Crystal record: KLi7Mn2O6 (C2/m)

The starting structure is that of RbNa7Co2O6 (C2/m), with Co replaced by Mn, Rb replaced by K, and Na replaced by Li.

VASP relaxed the atoms and the lattice in PBE+U, with PBE PAW potentials (Li_sv, O, K_sv, Mn_pv), a 520 eV cutoff, Gaussian smearing of 0.05 eV, U = 3.9 eV on Mn d and 7×7×2 k-points along the computed cell's own vectors. r2SCAN was run once at that geometry, with no U, from the same starting spins. The spins are collinear and spin–orbit coupling is left out, so no moment has an orbital part. An atom's moment is the part within a sphere round it, so the atoms' moments needn't add up to the cell's. In a test, such moments on V to Ni lay typically 0.2 to 0.4 μB from measured ordered moments. In a test, a search of spin orders like the one below ended with antiparallel spins for three in four known antiferromagnets, and with parallel ones for seven in eight ferromagnets.

Computing times, on virtual CPUs of a shared Intel Xeon server
Method | k-points | Work | Runs | Total CPU time
PBE+U (VASP) | 7×7×2 | 1 cell of 16 atoms, relaxed | 6 | 54 min
r2SCAN (VASP) | 7×7×2 | 1 cell of 16 atoms, fixed geometry | 1 | 28 min
A total includes any relaxation, mostly from another method's geometry, and further runs for band edges, spin states, other properties or references, whose cells and meshes can differ.

A machine-learned potential finds that the relaxed structure, once disturbed, distorts and gains about 13 meV per atom or more. The atoms moved far, or the cell changed much in shape, as it relaxed. So its bonds may not be those of the starting structure. The PBE+U formation energy is against the pure elements, each relaxed by the same method but with no U on Mn. It includes the fitted corrections of Wang et al. (2021) that the Materials Project uses: −0.687 eV for each O and −1.668 eV for each Mn. In a test on known compounds, such values lay typically 0.05 eV per atom from measured enthalpies, and over 0.18 in one case of ten. It doesn't show whether the crystal is stable against other compounds.

Property | Method and value
Net spin moment of the 16-atom cell | PBE+U gives 0.00 μB, r2SCAN gives 0.00 μB
Formation energy | PBE+U gives −1.936 eV/atom
Volume | PBE+U gives 12.02 Å³ per atom

In PBE+U the state given has antiparallel spins that cancel, and a gap at the computed k-points. Its spins started with sizes of 5 μB on Mn. The crystal was first relaxed from a start with parallel spins, and one other pattern of signs was then tried at that geometry. That lay 2 meV per atom of Mn below the first state, so it was relaxed in its turn and is the one given. The first had parallel spins, with a net moment of 10.00 μB for this cell. So small a difference leaves the true order open. The relaxation kept the symmetry of the atoms and their starting spins. Any distortions of under 0.02 Å were then averaged out.

The crystal is monoclinic (C2/m). Its 16-atom cell in POSCAR format:
KLi7Mn2O6
1.0
5.2168 -1.7786 0.2117
5.2168 1.7786 0.2117
0.1766 0 10.3729
Li O K Mn
7 6 1 2
Direct
0.1973 0.1973 0.2454
0.2639 0.2639 0.5882
0.7498 0.7498 0.0835
0.7361 0.7361 0.4118
0.8027 0.8027 0.7546
0.2502 0.2502 0.9165
0.5 0.5 0
0.3711 0.3711 0.7484
0.3387 0.3387 0.0872
0.6613 0.6613 0.9128
0.3204 0.3204 0.3993
0.6289 0.6289 0.2516
0.6796 0.6796 0.6007
0 0 0.5
0.4425 0.4425 0.2458
0.5575 0.5575 0.7542

Spin moments in μB, in the same order of atoms:
PBE+U: 0.00 0.00 0.00 0.00 0.00 0.00 0.00 −0.04 0.05 −0.05 0.05 0.04 −0.05 0.00 4.45 −4.45
r2SCAN: 0.00 0.00 0.00 0.00 0.00 0.00 0.00 −0.08 0.08 −0.08 0.09 0.08 −0.09 0.00 4.30 −4.30